Relaxed structures: RbBr4

In RbBr4, one Rb atom in 6 (9-fold site) was replaced by Na, Sr or Ba. All runs used one cell of 30 atoms, in which the atoms and the lattice relaxed.

RbBr4 (P1), relaxed in HSE06:
30
Lattice="7.4951 -7.4465 -0.1245 -5.7981 1.1448 -9.5313 10.1571 7.6252 0.429" pbc="T T T"
Br 2.067 -1.732 -8.274
Br 7.951 -1.672 -8.172
Br 6.34 5.834 -7.946
Br 5.698 -4.149 -6.839
Br 4.003 -5.824 -6.64
Br 4.087 3.357 -6.613
Br 9.971 3.416 -6.511
Br 0.483 -0.313 -6.351
Br 2.392 1.682 -6.414
Br 8.276 1.741 -6.312
Br 6.368 -0.254 -6.249
Br 4.756 7.253 -6.023
Rb 3.502 -1.867 -4.838
Rb 9.386 -1.807 -4.737
Rb 7.775 5.699 -4.511
Br 6.391 -2.628 -2.907
Br 4.78 4.878 -2.681
Br 5.655 -4.984 -2.572
Br 10.664 4.937 -2.579
Br 4.044 2.522 -2.346
Br 9.928 2.581 -2.244
Br 3.223 0.088 -1.923
Br 9.107 0.148 -1.822
Br 14.992 0.208 -1.72
Br 9.276 -3.917 -0.327
Rb 0.212 0.164 -0.078
Br 7.665 3.589 -0.101
Rb 6.097 0.224 0.024
Br 13.55 3.649 0.001
Rb 11.981 0.283 0.125

Na substituting for Rb (9-fold site) in RbBr4 (P1), 1 in 6, relaxed in r2SCAN:
30
Lattice="7.6053 -7.471 -0.0506 -5.8433 1.2838 -8.7198 10.0362 7.3893 0.3704" pbc="T T T"
Na 6.168 1.905 -8.333
Br 1.996 -1.662 -7.614
Br 7.846 -1.617 -7.495
Br 6.025 5.919 -7.108
Br 5.924 -4.076 -6.466
Br 4.217 3.309 -6.219
Br 4.109 -5.613 -6.008
Br 9.998 3.308 -6.046
Br 6.07 -0.076 -5.913
Br 2.424 1.691 -5.875
Br 8.142 1.742 -5.832
Br 0.42 -0.188 -5.694
Br 12.076 -0.103 -5.333
Rb 3.5 -2.234 -4.491
Rb 9.472 -2.311 -4.265
Rb 7.698 5.3 -4.109
Br 6.416 -2.652 -2.651
Br 4.789 4.692 -2.451
Br 5.541 -5.031 -2.27
Br 10.584 4.791 -2.294
Br 4.049 2.299 -2.174
Br 10.118 2.328 -1.87
Br 3.155 -0.121 -1.765
Br 14.534 0.036 -1.435
Br 9.645 -0.161 -1.299
Br 9.324 -4.047 -0.427
Rb 7.655 -7.322 -0.188
Rb 6.214 0.093 -0.131
Br 7.685 3.434 -0.12
Br 13.362 3.481 0.095

Na substituting for Rb (9-fold site) in RbBr4 (P1), 1 in 6, relaxed in PBEsol:
30
Lattice="7.4916 -7.3515 -0.0345 -5.696 1.343 -8.7068 9.8118 7.1953 0.2721" pbc="T T T"
Na 6.06 1.856 -8.368
Br 2.015 -1.58 -7.599
Br 7.745 -1.556 -7.513
Br 5.974 5.8 -7.18
Br 5.916 -3.865 -6.538
Br 4.196 3.361 -6.321
Br 9.903 3.343 -6.207
Br 4.148 -5.452 -6.014
Br 6.037 -0.054 -5.884
Br 2.434 1.714 -5.914
Br 8.068 1.759 -5.896
Br 0.492 -0.17 -5.67
Br 11.964 -0.136 -5.366
Rb 3.447 -2.223 -4.514
Rb 9.28 -2.315 -4.308
Rb 7.539 5.084 -4.181
Br 6.283 -2.621 -2.634
Br 4.663 4.665 -2.471
Br 10.378 4.693 -2.346
Br 5.408 -4.987 -2.231
Br 3.892 2.282 -2.202
Br 9.836 2.26 -1.907
Br 3.019 -0.124 -1.834
Br 14.222 -0.108 -1.505
Br 9.351 -0.205 -1.343
Br 9.192 -3.996 -0.469
Br 7.533 3.327 -0.213
Rb 7.529 -7.222 -0.113
Rb 6.014 0.041 -0.101
Br 13.136 3.326 -0.044

Na substituting for Rb (9-fold site) in RbBr4 (P1), 1 in 6, relaxed in HSE06:
30
Lattice="7.5164 -7.6294 -0.0838 -5.9572 1.0907 -9.2722 10.124 7.7542 0.6836" pbc="T T T"
Na 6.078 1.803 -8.702
Br 1.866 -1.884 -8.056
Br 7.737 -1.767 -7.909
Br 6.007 5.918 -7.254
Br 5.684 -4.283 -6.802
Br 3.996 -5.899 -6.433
Br 5.998 -0.142 -6.353
Br 3.986 3.306 -6.378
Br 0.364 -0.375 -6.157
Br 2.302 1.634 -6.193
Br 8.026 1.715 -6.052
Br 9.774 3.339 -6.003
Br 12.117 -0.153 -5.498
Rb 3.409 -1.92 -4.71
Rb 9.419 -2.009 -4.317
Rb 7.652 5.905 -4.018
Br 6.298 -2.847 -2.907
Br 4.761 4.608 -2.574
Br 5.483 -5.172 -2.414
Br 10.559 4.965 -2.286
Br 4.057 2.257 -2.187
Br 10.154 2.552 -1.838
Br 3.242 -0.161 -1.677
Br 9.745 0.048 -1.241
Br 14.667 0.248 -1.137
Br 9.18 -4.13 -0.339
Rb 7.631 -7.425 -0.085
Rb 6.304 0.199 -0.011
Br 7.687 3.595 0.06
Br 13.267 3.6 0.449

Ba substituting for Rb (9-fold site) in RbBr4 (P1), 1 in 6, spin-polarized, relaxed in r2SCAN:
30
Lattice="7.1593 -7.0652 -0.2954 -5.2915 1.1177 -8.9825 10.035 7.5992 -0.0486" pbc="T T T"
Rb 1.864 -5.46 -9.209
Br 7.773 4.409 -9.07
Br 2.23 -1.765 -8.36
Br 8.312 -1.247 -8.368
Br 6.512 5.817 -7.532
Br 6 -3.667 -6.939
Br 4.349 3.189 -6.769
Br 4.228 -5.295 -6.488
Br 2.503 1.531 -6.399
Br 6.379 0.033 -6.319
Br 10.149 3.568 -6.325
Br 8.344 1.894 -6.225
Br 0.543 -0.243 -6.14
Br 12.333 0.414 -6.134
Rb 3.494 -1.921 -5.111
Rb 9.283 -1.894 -4.816
Rb 7.945 5.383 -4.237
Br 6.249 -2.107 -3.031
Br 12.072 -1.757 -2.871
Br 5.34 -4.393 -2.665
Br 3.886 2.473 -2.557
Br 1.166 -2.228 -2.493
Br 10.052 2.923 -2.473
Br 2.547 0.058 -2.42
Br 14.333 0.803 -2.201
Br 8.708 0.195 -1.956
Br 9.152 -3.668 -0.98
Br 8.055 3.901 -0.695
Ba 11.484 0.352 -0.396
Rb 5.678 0.267 -0.334

Ba substituting for Rb (9-fold site) in RbBr4 (P1), 1 in 6, spin-polarized, relaxed in PBEsol:
30
Lattice="7.0771 -6.9619 -0.3236 -5.1478 1.1433 -8.8338 9.8705 7.4423 -0.1526" pbc="T T T"
Rb 1.882 -5.235 -9.123
Br 7.688 4.224 -9.07
Br 8.175 -1.252 -8.316
Br 2.307 -1.653 -8.185
Br 6.468 5.667 -7.529
Br 6.047 -3.537 -6.901
Br 4.421 3.179 -6.765
Br 4.29 -5.192 -6.452
Br 2.594 1.531 -6.358
Br 6.342 0.037 -6.257
Br 10.082 3.529 -6.341
Br 12.265 0.399 -6.211
Br 8.271 1.848 -6.216
Br 0.657 -0.248 -6.102
Rb 3.484 -2.001 -4.954
Rb 9.147 -1.996 -4.865
Rb 7.858 5.247 -4.276
Br 6.265 -2.04 -2.95
Br 11.937 -1.724 -2.955
Br 5.25 -4.303 -2.64
Br 3.827 2.482 -2.568
Br 10.993 5.304 -2.565
Br 9.82 2.837 -2.474
Br 2.529 0.122 -2.412
Br 14 0.781 -2.355
Br 8.562 0.154 -2.104
Br 9.074 -3.572 -0.982
Br 7.879 3.759 -0.772
Ba 11.278 0.241 -0.455
Rb 5.629 0.337 -0.364
